Relaxed structures: Sr4Sb2O

Biaxial strain was applied to Sr4Sb2O in the (001) plane. Positive strain is tensile. Indices refer to the conventional cell of the ordered crystal (I4mm). The atoms and the rest of the lattice relaxed, so that the only stress is the imposed one.

Sr4Sb2O (I4mm), -1.2% biaxial strain in the (001) plane, relaxed in r2SCAN (our DFT code):
{"group": "I4mm", "cell": {"a": 4.915, "c": 17.55}, "sites": [["O", "2a", 0, 0, 0.8485], ["Sb", "2a", 0, 0, 0.1981], ["Sb", "2a", 0, 0, 0.4734], ["Sr", "2a", 0, 0, 0.0008], ["Sr", "2a", 0, 0, 0.6606], ["Sr", "4b", 0, 0.5, 0.3369]]}

Sr4Sb2O (I4mm), -1.2% biaxial strain in the (001) plane, relaxed in PBEsol (our DFT code):
{"group": "I4mm", "cell": {"a": 4.86, "c": 17.378}, "sites": [["O", "2a", 0, 0, 0.8503], ["Sb", "2a", 0, 0, 0.1978], ["Sb", "2a", 0, 0, 0.4732], ["Sr", "2a", 0, 0, 0.0004], ["Sr", "2a", 0, 0, 0.6598], ["Sr", "4b", 0, 0.5, 0.3368]]}

Sr4Sb2O (I4mm), -1.2% biaxial strain in the (001) plane, relaxed in TM (VASP) (doubtful):
{"group": "I4mm", "cell": {"a": 4.904, "c": 17.356}, "sites": [["O", "2a", 0, 0, 0.8448], ["Sb", "2a", 0, 0, 0.1979], ["Sb", "2a", 0, 0, 0.4738], ["Sr", "2a", 0, 0, 0.0021], ["Sr", "2a", 0, 0, 0.6635], ["Sr", "4b", 0, 0.5, 0.3365]]}

Sr4Sb2O (I4mm), +1.2% biaxial strain in the (001) plane, relaxed in r2SCAN (our DFT code):
{"group": "I4mm", "cell": {"a": 5.034, "c": 17.193}, "sites": [["O", "2a", 0, 0, 0.8377], ["Sb", "2a", 0, 0, 0.1988], ["Sb", "2a", 0, 0, 0.474], ["Sr", "2a", 0, 0, 0.0035], ["Sr", "2a", 0, 0, 0.6682], ["Sr", "4b", 0, 0.5, 0.3365]]}

Sr4Sb2O (I4mm), +1.2% biaxial strain in the (001) plane, relaxed in PBEsol (our DFT code):
{"group": "I4mm", "cell": {"a": 4.978, "c": 16.998}, "sites": [["O", "2a", 0, 0, 0.8392], ["Sb", "2a", 0, 0, 0.1985], ["Sb", "2a", 0, 0, 0.474], ["Sr", "2a", 0, 0, 0.0028], ["Sr", "2a", 0, 0, 0.6677], ["Sr", "4b", 0, 0.5, 0.3366]]}

Sr4Sb2O (I4mm), +1.2% biaxial strain in the (001) plane, relaxed in TM (VASP) (doubtful):
{"group": "I4mm", "cell": {"a": 5.024, "c": 17.073}, "sites": [["O", "2a", 0, 0, 0.8366], ["Sb", "2a", 0, 0, 0.1989], ["Sb", "2a", 0, 0, 0.474], ["Sr", "2a", 0, 0, 0.0038], ["Sr", "2a", 0, 0, 0.669], ["Sr", "4b", 0, 0.5, 0.3365]]}

Sr4Sb2O (I4mm), +2.4% biaxial strain in the (001) plane, relaxed in r2SCAN (our DFT code):
{"group": "I4/mmm", "cell": {"a": 5.094, "c": 17.071}, "sites": [["O", "2b", 0, 0, 0.5], ["Sb", "4e", 0, 0, 0.1373], ["Sr", "4c", 0, 0.5, 0], ["Sr", "4e", 0, 0, 0.333]]}

Sr4Sb2O (I4mm), +2.4% biaxial strain in the (001) plane, relaxed in PBEsol (our DFT code):
{"group": "I4mm", "cell": {"a": 5.037, "c": 16.873}, "sites": [["O", "2a", 0, 0, 0.8366], ["Sb", "2a", 0, 0, 0.1991], ["Sb", "2a", 0, 0, 0.4738], ["Sr", "2a", 0, 0, 0.0032], ["Sr", "2a", 0, 0, 0.6696], ["Sr", "4b", 0, 0.5, 0.3365]]}

Sr4Sb2O (I4mm), +2.4% biaxial strain in the (001) plane, relaxed in TM (VASP) (doubtful):
{"group": "I4/mmm", "cell": {"a": 5.083, "c": 16.961}, "sites": [["O", "2b", 0, 0, 0.5], ["Sb", "4e", 0, 0, 0.1372], ["Sr", "4c", 0, 0.5, 0], ["Sr", "4e", 0, 0, 0.3333]]}

Sr4Sb2O (I4mm), +2.4% biaxial strain in the (001) plane, other dimensions held, relaxed in r2SCAN (our DFT code):
{"group": "I4mm", "cell": {"a": 5.094, "c": 17.368}, "sites": [["O", "2a", 0, 0, 0.8437], ["Sb", "2a", 0, 0, 0.199], ["Sb", "2a", 0, 0, 0.473], ["Sr", "2a", 0, 0, 0.0007], ["Sr", "2a", 0, 0, 0.6649], ["Sr", "4b", 0, 0.5, 0.3369]]}

Sr4Sb2O (I4mm), +2.4% biaxial strain in the (001) plane, other dimensions held, relaxed in PBEsol (our DFT code):
{"group": "I4mm", "cell": {"a": 5.037, "c": 17.198}, "sites": [["O", "2a", 0, 0, 0.8456], ["Sb", "2a", 0, 0, 0.1989], ["Sb", "2a", 0, 0, 0.4728], ["Sr", "2a", 0, 0, 0.0001], ["Sr", "2a", 0, 0, 0.664], ["Sr", "4b", 0, 0.5, 0.337]]}
